Relaxed structures: Mg6CdZnO8

The amount of F in Mg6CdZnO8 was varied, by putting it in place of one O atom (site 3 of 4) in cells of 32 and 16 atoms. In each cell the atoms and the lattice relaxed.

Mg6CdZnO8 (P2/m), relaxed in LDA (CP2K):
{"group": "P2/m", "cell": {"a": 5.227, "b": 3.012, "c": 10.052, "beta": 99.83}, "sites": [["Cd", "1e", 0.5, 0.5, 0], ["Mg", "1f", 0, 0.5, 0.5], ["Mg", "1g", 0.5, 0, 0.5], ["Mg", "2m", 0.2447, 0, 0.744], ["Mg", "2n", 0.2522, 0.5, 0.2564], ["O", "2m", 0.1254, 0, 0.3788], ["O", "2m", 0.3715, 0, 0.1431], ["O", "2n", 0.107, 0.5, 0.8666], ["O", "2n", 0.3716, 0.5, 0.6222], ["Zn", "1a", 0, 0, 0]]}

F substituting for O (site 3 of 4) in Mg6CdZnO8 (P2/m), 6.25% F, relaxed in r2SCAN (VASP):
32
Lattice="0 -6.0412 0 5.2867 -3.0206 0.0777 -1.6149 -3.0206 10.0892" pbc="T T T"
Zn 0.179 -6.05 0.15
Zn 0.179 -3.011 0.15
O 4.558 -7.552 1.513
O 1.802 -6.038 1.524
O 4.56 -4.531 1.55
O 1.802 -3.024 1.524
Mg 3.608 -9.066 2.636
Mg 0.958 -7.552 2.632
Mg 3.608 -6.037 2.636
Mg 0.96 -4.531 2.643
O 2.72 -7.552 3.868
O 0.071 -6.026 3.878
O 2.7 -4.531 3.923
O 0.071 -3.036 3.878
Mg 1.843 -9.005 5.034
Mg 1.843 -6.098 5.034
Mg 4.4 -7.552 5.053
Mg 4.47 -4.531 5.116
O 0.901 -7.552 6.232
F 0.887 -4.531 6.178
O 3.594 -9.06 6.309
O 3.594 -6.043 6.309
Mg 2.678 -7.552 7.534
Mg 2.773 -10.572 7.618
Mg -0.038 -6.1 7.589
Mg -0.038 -2.962 7.589
O 1.742 -9.09 8.455
O 1.742 -6.013 8.455
O -0.9 -4.531 8.697
O -0.9 -7.552 8.772
Cd 1.168 -10.572 10.095
Cd 1.215 -7.552 10.098

F substituting for O (site 3 of 4) in Mg6CdZnO8 (P2/m), 6.25% F, relaxed in PBEsol (VASP):
32
Lattice="0 -6.0593 0 5.3043 -3.0297 0.0762 -1.6232 -3.0297 10.0835" pbc="T T T"
Zn 0.178 -6.067 0.142
Zn 0.178 -3.022 0.142
O 4.572 -7.574 1.494
O 1.807 -6.055 1.512
O 4.574 -4.544 1.527
O 1.807 -3.034 1.512
Mg 3.619 -9.093 2.622
Mg 0.959 -7.574 2.621
Mg 3.619 -6.055 2.622
Mg 0.961 -4.544 2.633
O 2.729 -7.574 3.858
O 0.07 -6.044 3.87
O 2.709 -4.544 3.914
O 0.07 -3.045 3.87
Mg 1.849 -9.032 5.03
Mg 4.413 -7.574 5.049
Mg 1.849 -6.117 5.03
Mg 4.484 -4.544 5.111
O 0.905 -7.574 6.235
F 0.892 -4.544 6.183
O 3.604 -9.087 6.31
O 3.604 -6.061 6.31
Mg 2.687 -7.574 7.539
Mg 2.78 -10.604 7.622
Mg -0.038 -6.118 7.593
Mg -0.038 -2.971 7.593
O 1.748 -9.116 8.468
O 1.748 -6.032 8.468
O -0.909 -4.544 8.705
O -0.907 -7.574 8.779
Cd 1.163 -10.604 10.093
Cd 1.209 -7.574 10.095

F substituting for O (site 3 of 4) in Mg6CdZnO8 (P2/m), 6.25% F, relaxed in LDA (CP2K):
32
Lattice="0 -6.0313 0 5.2832 -3.0157 0.0785 -1.6115 -3.0157 10.0316" pbc="T T T"
Zn 0.189 -6.037 0.139
Zn 0.189 -3.01 0.139
O 4.567 -7.539 1.47
O 1.802 -6.027 1.496
O 4.57 -4.523 1.503
O 1.802 -3.02 1.496
Mg 3.615 -9.052 2.606
Mg 0.965 -7.539 2.602
Mg 3.615 -6.026 2.606
Mg 0.966 -4.523 2.616
O 2.722 -7.539 3.835
O 0.074 -6.015 3.848
O 0.074 -3.032 3.848
O 2.705 -4.523 3.894
Mg 1.843 -8.992 5.009
Mg 4.395 -7.539 5.027
Mg 1.843 -6.086 5.009
Mg 4.471 -4.523 5.09
O 0.903 -7.539 6.206
F 0.89 -4.523 6.158
O 3.591 -9.044 6.284
O 3.591 -6.034 6.284
Mg 2.668 -7.539 7.511
Mg 2.76 -10.555 7.584
Mg -0.041 -6.086 7.559
Mg -0.041 -2.961 7.559
O 1.732 -9.076 8.433
O 1.732 -6.002 8.433
O -0.912 -7.539 8.745
O -0.92 -4.523 8.682
Cd 1.168 -10.555 10.045
Cd 1.216 -7.539 10.047

F substituting for O (site 3 of 4) in Mg6CdZnO8 (P2/m), 12.5% F, relaxed in r2SCAN (VASP) (doubtful: the result may have an error that comes from the set-up or the analysis):
16
Lattice="0 -3.0399 0 -5.2863 0 -0.0121 1.7399 0 -10.3967" pbc="T T T"
Zn -3.42 0 -10.073
O 1.031 -1.52 -8.751
O -1.759 0 -8.82
Mg -2.557 -1.52 -7.687
Mg 0.072 0 -7.745
O -0.793 -1.52 -6.444
O -3.441 0 -6.377
Mg -4.371 -1.52 -5.267
Mg -1.636 0 -5.346
F -2.51 -1.52 -4.286
O 0.047 0 -3.975
Mg -1.07 -1.52 -2.701
Mg -3.983 0 -2.357
O -2.115 0 -2.026
O -4.758 -1.52 -1.353
Cd -2.395 -1.52 -0.075

F substituting for O (site 3 of 4) in Mg6CdZnO8 (P2/m), 12.5% F, relaxed in PBEsol (VASP) (doubtful: the result may have an error that comes from the set-up or the analysis):
16
Lattice="0 -3.046 0 -5.3148 0 -0.0284 1.7171 0 -10.3582" pbc="T T T"
Zn -3.433 0 -10.075
O 1.011 -1.523 -8.753
O -1.789 0 -8.801
Mg -2.602 -1.523 -7.68
Mg 0.044 0 -7.739
O -0.826 -1.523 -6.429
O -3.489 0 -6.373
Mg -4.429 -1.523 -5.266
Mg -1.676 0 -5.33
F -2.567 -1.523 -4.253
O 0.022 0 -3.957
Mg -1.067 -1.523 -2.678
Mg -3.987 0 -2.368
O -2.118 0 -1.987
O -4.786 -1.523 -1.357
Cd -2.404 -1.523 -0.075

F substituting for O (site 3 of 4) in Mg6CdZnO8 (P2/m), 12.5% F, relaxed in LDA (CP2K) (doubtful: the result may have an error that comes from the set-up or the analysis):
16
Lattice="0 -3.0308 0 -5.3065 0 -0.037 1.6973 0 -10.2736" pbc="T T T"
Zn -3.429 0 -10.02
O 1.002 -1.515 -8.71
O -1.807 0 -8.747
Mg 0.025 0 -7.69
Mg -2.614 -1.515 -7.635
O -0.839 -1.515 -6.382
O -3.494 0 -6.33
Mg -1.687 0 -5.284
Mg -4.438 -1.515 -5.226
F -2.582 -1.515 -4.205
O 0.009 0 -3.921
Mg -1.065 -1.515 -2.645
Mg -3.967 0 -2.357
O -2.112 0 -1.956
O -4.785 -1.515 -1.342
Cd -2.397 -1.515 -0.073
